Relaxed structures: TaCo4Au

In TaCo4Au, the spins of the Co atoms were started parallel, alternating in sign from one plane of Co to the next, or absent. The atoms, the lattice and the sizes of the moments relaxed in each state.

TaCo4Au (F-43m), spins ferromagnetic, relaxed in PBEsol (VASP):
{"group": "F-43m", "cell": {"a": 6.626}, "sites": [["Au", "4c", 0.25, 0.25, 0.25], ["Co", "16e", 0.1249, 0.1249, 0.6249], ["Ta", "4a", 0, 0, 0]]}

TaCo4Au (F-43m), spins ferromagnetic, relaxed in r2SCAN (our DFT code) (doubtful):
{"group": "F-43m", "cell": {"a": 6.742}, "sites": [["Au", "4c", 0.25, 0.25, 0.25], ["Co", "16e", 0.1258, 0.1258, 0.6258], ["Ta", "4a", 0, 0, 0]]}

TaCo4Au (F-43m), spins alternating (001) planes, relaxed in PBEsol (VASP):
{"group": "F-43m", "cell": {"a": 6.609}, "sites": [["Au", "4c", 0.25, 0.25, 0.25], ["Co", "16e", 0.1247, 0.1247, 0.8753], ["Ta", "4b", 0, 0, 0.5]]}

TaCo4Au (F-43m), no spin, relaxed in PBEsol (VASP):
{"group": "F-43m", "cell": {"a": 6.609}, "sites": [["Au", "4c", 0.25, 0.25, 0.25], ["Co", "16e", 0.1247, 0.1247, 0.6247], ["Ta", "4a", 0, 0, 0]]}

TaCo4Au (F-43m), no spin, relaxed in r2SCAN (our DFT code):
{"group": "F-43m", "cell": {"a": 6.636}, "sites": [["Au", "4c", 0.25, 0.25, 0.25], ["Co", "16e", 0.1245, 0.1245, 0.6245], ["Ta", "4a", 0, 0, 0]]}
